Relaxed structures: Fe5Pt3

In Fe5Pt3, every Fe atom was replaced by Mn or Cu. Each began in the structure of Fe5Pt3, and the atoms and the lattice relaxed within its symmetry.

Fe5Pt3 (P4/mmm), spin-polarized, relaxed in PBEsol (VASP):
{"group": "P4/mmm", "cell": {"a": 5.311, "c": 3.665}, "sites": [["Fe", "1a", 0, 0, 0], ["Fe", "4k", 0.2432, 0.2432, 0.5], ["Pt", "1c", 0.5, 0.5, 0], ["Pt", "2f", 0, 0.5, 0]]}
